TiTa3NbC5 (R3m)

The starting structure is that of TaC (Fm-3m), with 1/5 of the Ta replaced by Ti and 1/5 of the Ta replaced by Nb in one ordered arrangement.

How was it computed?
We optimised the atoms and lattice with plane-wave PBEsol in VASP, keeping the symmetry. For comparison we relaxed it with the machine-learned potential MACE-MPA-0.

Computing times, on virtual CPUs of a shared server
Method | k-points | One run
PBEsol (VASP) | 11×11×11 | 2.6 min on 4 CPUs
r2SCAN (VASP) | 11×11×11 | 7.2 min on 6 CPUs
MACE-MPA-0 | n/a | under 1 s on 1 CPU
One run is the wall time to compute the 10-atom cell from scratch, at fixed geometry with those k-points, plus any analysis of its bands, orbitals and charges, which differs between methods.

The density of states is a broadened average over interpolated bands, and can be 20% or more from the value at the Fermi level itself. The formation energy's elemental references include diamond-cubic C.

What does the calculation predict?
Property | Method and value
Formation energy (eV/atom) | PBEsol gives −0.738, MACE-MPA-0 gives −0.696
Bulk modulus (GPa) | MACE-MPA-0 gives 341
Density of states within 0.4 eV of E_F (states/eV per atom) | PBEsol gives 0.31

What is known of its stability?
At 0 K, MACE-MPA-0 finds no imaginary vibration in a supercell of 40 atoms.

Where are the atoms?
data_TiTa3NbC5
_symmetry_space_group_name_H-M 'R3m'
_symmetry_Int_Tables_number 160
_cell_length_a 3.126
_cell_length_b 3.126
_cell_length_c 38.225
_cell_angle_alpha 90
_cell_angle_beta 90
_cell_angle_gamma 120
loop_
_atom_site_label
_atom_site_fract_x
_atom_site_fract_y
_atom_site_fract_z
C1 0 0 0.6989
C2 0 0 0.1004
C3 0 0 0.5007
C4 0 0 0.9011
C5 0 0 0.299
Ti1 0 0 0.5999
Nb1 0 0 0.3998
Ta1 0 0 0.9987
Ta2 0 0 0.8001
Ta3 0 0 0.2014